In2B2P3Sb (Cmm2)

In2B2P3Sb was modelled from In2Ga2P3Sb (Cmm2; itself made from InP by substitution) by replacing Ga by B.

How was it computed?
Structure relaxed by PBEsol in the program VASP. Relaxed separately: the machine-learned potential PET-OMAD-S.

Computing times, on virtual CPUs of a shared server
Method | k-points | One run
PBEsol (VASP) | 7×7×7 | 2.5 min on 1 CPU
PET-OMAD-S | n/a | under 1 s on 1 CPU
One run is the wall time to compute the 8-atom cell from scratch, at fixed geometry with those k-points, plus any analysis of its bands, orbitals and charges, which differs between methods.

The cell's proportions changed by 35% as it relaxed. A machine-learned potential finds that this structure, once disturbed, distorts and gains at least 92 meV per atom. The density of states is a broadened average over interpolated bands, and can be 20% or more from the value at the Fermi level itself. The formation energy's elemental references include orthorhombic P.

Where are the atoms?
{"space_group": "Cmm2 (No. 35)", "abc_angstrom": [6.492, 7.505, 6.298], "angles": [90, 90, 90], "sites": [["P", "4c", 0.25, 0.25, 0.1882], ["P", "2b", 0, 0.5, 0.8589], ["B", "4e", 0, 0.2705, 0.0191], ["In", "4d", 0.2779, 0, 0.4582], ["Sb", "2a", 0, 0, 0.81]]}

What does the calculation predict?
Property | Method and value
Formation energy (eV/atom) | PBEsol gives 0.151, PET-OMAD-S gives 0.139
Volume per atom (Å³) | PBEsol gives 19.18, PET-OMAD-S gives 19.10
Bulk modulus (GPa) | PET-OMAD-S gives 79
Density of states at E_F (states/eV per atom) | PBEsol gives 0.33

It has no band gap in PBEsol.

What is known of its stability?
At 0 K, PET-OMAD-S finds it unstable, with imaginary vibration in a supercell of 64 atoms (down to 120i cm⁻¹). In PBEsol it is unstable against its elements.